Relaxed structures: Au8MgIn15

A second Mg atom was put on In sites at different distances from the first, in Mg-doped AuIn2. All runs used one cell of 24 atoms, in which the atoms and the lattice relaxed.

Au8MgIn15 (F-43m), relaxed in r2SCAN:
{"group": "F-43m", "cell": {"a": 13.093}, "sites": [["Au", "16e", 0.1235, 0.1235, 0.1235], ["Au", "16e", 0.1246, 0.1246, 0.6246], ["In", "4b", 0, 0, 0.5], ["In", "4c", 0.25, 0.25, 0.25], ["In", "4d", 0.25, 0.25, 0.75], ["In", "24f", 0, 0, 0.2479], ["In", "24g", 0.0005, 0.25, 0.25], ["Mg", "4a", 0, 0, 0]]}

Au8MgIn15 (F-43m), relaxed in PBEsol:
{"group": "F-43m", "cell": {"a": 13.032}, "sites": [["Au", "16e", 0.1237, 0.1237, 0.1237], ["Au", "16e", 0.1245, 0.1245, 0.6245], ["In", "4b", 0, 0, 0.5], ["In", "4c", 0.25, 0.25, 0.25], ["In", "4d", 0.25, 0.25, 0.75], ["In", "24f", 0, 0, 0.248], ["In", "24g", 0.0005, 0.25, 0.25], ["Mg", "4a", 0, 0, 0]]}

Au8MgIn15 (F-43m), relaxed in r2SCAN+SOC:
{"group": "F-43m", "cell": {"a": 13.044}, "sites": [["Au", "16e", 0.1239, 0.1239, 0.1239], ["Au", "16e", 0.1247, 0.1247, 0.6247], ["In", "4b", 0, 0, 0.5], ["In", "4c", 0.25, 0.25, 0.25], ["In", "4d", 0.25, 0.25, 0.75], ["In", "24f", 0, 0, 0.2476], ["In", "24g", 0.0005, 0.25, 0.25], ["Mg", "4a", 0, 0, 0]]}

Au4MgIn7 (Immm), close pair, relaxed in r2SCAN:
{"group": "Immm", "cell": {"a": 9.196, "b": 9.232, "c": 13.128}, "sites": [["Au", "4e", 0.2412, 0, 0], ["Au", "4f", 0.2495, 0.5, 0], ["Au", "8l", 0, 0.2475, 0.2512], ["In", "4i", 0, 0, 0.3745], ["In", "4j", 0, 0.5, 0.1269], ["In", "4j", 0, 0.5, 0.377], ["In", "16o", 0.2466, 0.2473, 0.1247], ["Mg", "4i", 0, 0, 0.1267]]}

Au4MgIn7 (Immm), close pair, relaxed in PBEsol:
{"group": "Immm", "cell": {"a": 9.143, "b": 9.181, "c": 13.101}, "sites": [["Au", "4e", 0.2421, 0, 0], ["Au", "4f", 0.25, 0.5, 0], ["Au", "8l", 0, 0.2477, 0.2512], ["In", "4i", 0, 0, 0.3745], ["In", "4j", 0, 0.5, 0.1266], ["In", "4j", 0, 0.5, 0.3768], ["In", "16o", 0.2468, 0.2476, 0.1247], ["Mg", "4i", 0, 0, 0.1267]]}

Au4MgIn7 (Amm2), middle pair, relaxed in r2SCAN:
{"group": "Amm2", "cell": {"a": 4.598, "b": 9.203, "c": 13.155}, "sites": [["Au", "2a", 0, 0, 0.0026], ["Au", "2a", 0, 0, 0.5003], ["Au", "4e", 0.5, 0.2485, 0.2483], ["In", "2b", 0.5, 0, 0.3724], ["In", "2b", 0.5, 0, 0.6253], ["In", "2b", 0.5, 0, 0.8773], ["In", "4d", 0, 0.246, 0.1251], ["In", "4d", 0, 0.2488, 0.8751], ["Mg", "2b", 0.5, 0, 0.1251]]}

Au4MgIn7 (Amm2), middle pair, relaxed in PBEsol:
{"group": "Amm2", "cell": {"a": 4.584, "b": 9.171, "c": 13.055}, "sites": [["Au", "2a", 0, 0, 0.0023], ["Au", "2a", 0, 0, 0.5005], ["Au", "4e", 0.5, 0.2489, 0.2485], ["In", "2b", 0.5, 0, 0.3726], ["In", "2b", 0.5, 0, 0.6252], ["In", "2b", 0.5, 0, 0.8771], ["In", "4d", 0, 0.2462, 0.1251], ["In", "4d", 0, 0.2491, 0.875], ["Mg", "2b", 0.5, 0, 0.1251]]}

Au4MgIn7 (Fd-3m), far pair, relaxed in r2SCAN:
{"group": "Fd-3m", "origin": 2, "cell": {"a": 13.065}, "sites": [["Au", "16c", 0, 0, 0], ["Au", "16d", 0, 0, 0.5], ["In", "8b", 0.125, 0.125, 0.625], ["In", "48f", 0.1227, 0.375, 0.375], ["Mg", "8a", 0.125, 0.125, 0.125]]}

Au4MgIn7 (Fd-3m), far pair, relaxed in PBEsol:
{"group": "Fd-3m", "origin": 2, "cell": {"a": 12.999}, "sites": [["Au", "16c", 0, 0, 0], ["Au", "16d", 0, 0, 0.5], ["In", "8b", 0.125, 0.125, 0.625], ["In", "48f", 0.1229, 0.375, 0.375], ["Mg", "8a", 0.125, 0.125, 0.125]]}

Au4MgIn7 (Fd-3m), far pair, relaxed in r2SCAN+SOC:
{"group": "Fd-3m", "origin": 2, "cell": {"a": 13.022}, "sites": [["Au", "16c", 0, 0, 0], ["Au", "16d", 0, 0, 0.5], ["In", "8b", 0.125, 0.125, 0.625], ["In", "48f", 0.1227, 0.375, 0.375], ["Mg", "8a", 0.125, 0.125, 0.125]]}
